Relaxed structures: TaNb2C3

In TaNb2C3, one Nb atom in 8 was replaced by Ti or W. All runs used one cell of 24 atoms, in which the atoms and the lattice relaxed.

TaNb2C3 (P-3m1), relaxed in r2SCAN (VASP):
{"group": "P-3m1", "cell": {"a": 3.167, "c": 7.751}, "sites": [["C", "1b", 0, 0, 0.5], ["C", "2d", "1/3", "2/3", 0.836], ["Nb", "2d", "1/3", "2/3", 0.3349], ["Ta", "1a", 0, 0, 0]]}

Ti substituting for Nb in TaNb2C3 (P-3m1), 1 in 8, relaxed in r2SCAN (VASP):
{"group": "P3m1", "cell": {"a": 6.316, "c": 7.735}, "sites": [["C", "1a", 0, 0, 0.164], ["C", "1b", "1/3", "2/3", 0.8361], ["C", "1c", "2/3", "1/3", 0.4998], ["C", "3d", 0.165, 0.33, 0.5021], ["C", "3d", 0.3305, 0.1652, 0.8339], ["C", "3d", 0.5001, 0.0003, 0.1642], ["Nb", "1b", "1/3", "2/3", 0.332], ["Nb", "3d", 0.0009, 0.5005, 0.6652], ["Nb", "3d", 0.3312, 0.1656, 0.336], ["Ta", "1c", "2/3", "1/3", 0.0018], ["Ta", "3d", 0.166, 0.3321, 0.9986], ["Ti", "1a", 0, 0, 0.6664]]}

Ti substituting for Nb in TaNb2C3 (P-3m1), 1 in 8, relaxed in PBEsol (VASP):
{"group": "P3m1", "cell": {"a": 6.274, "c": 7.681}, "sites": [["C", "1a", 0, 0, 0.1649], ["C", "1b", "1/3", "2/3", 0.8352], ["C", "1c", "2/3", "1/3", 0.4998], ["C", "3d", 0.1649, 0.3298, 0.5022], ["C", "3d", 0.3303, 0.1651, 0.833], ["C", "3d", 0.5001, 0.0002, 0.165], ["Nb", "1b", "1/3", "2/3", 0.333], ["Nb", "3d", 0.0005, 0.5003, 0.6656], ["Nb", "3d", 0.3316, 0.1658, 0.3354], ["Ta", "1c", "2/3", "1/3", 0.0008], ["Ta", "3d", 0.1661, 0.3321, 0.9988], ["Ti", "1a", 0, 0, 0.6663]]}

W substituting for Nb in TaNb2C3 (P-3m1), 1 in 8, relaxed in r2SCAN (VASP):
{"group": "P3m1", "cell": {"a": 6.316, "c": 7.737}, "sites": [["C", "1a", 0, 0, 0.1643], ["C", "1b", "1/3", "2/3", 0.8355], ["C", "1c", "2/3", "1/3", 0.5002], ["C", "3d", 0, 0.5, 0.164], ["C", "3d", 0.1652, 0.3305, 0.5021], ["C", "3d", 0.3304, 0.1652, 0.834], ["Nb", "1b", "1/3", "2/3", 0.3335], ["Nb", "3d", 0.3326, 0.1663, 0.3361], ["Nb", "3d", 0.5005, 0.001, 0.6658], ["Ta", "1c", "2/3", "1/3", 0.0016], ["Ta", "3d", 0.1662, 0.3323, 0.9986], ["W", "1a", 0, 0, 0.6633]]}

W substituting for Nb in TaNb2C3 (P-3m1), 1 in 8, relaxed in PBEsol (VASP):
{"group": "P3m1", "cell": {"a": 6.275, "c": 7.685}, "sites": [["C", "1a", 0, 0, 0.1651], ["C", "1b", "1/3", "2/3", 0.8347], ["C", "1c", "2/3", "1/3", 0.5002], ["C", "3d", 0.1651, 0.3302, 0.502], ["C", "3d", 0.3302, 0.1651, 0.8332], ["C", "3d", 0.5, 0, 0.1648], ["Nb", "1b", "1/3", "2/3", 0.3344], ["Nb", "3d", 0.3332, 0.1666, 0.3353], ["Nb", "3d", 0.5004, 0.0007, 0.6658], ["Ta", "1c", "2/3", "1/3", 0.0002], ["Ta", "3d", 0.1665, 0.333, 0.9991], ["W", "1a", 0, 0, 0.6645]]}
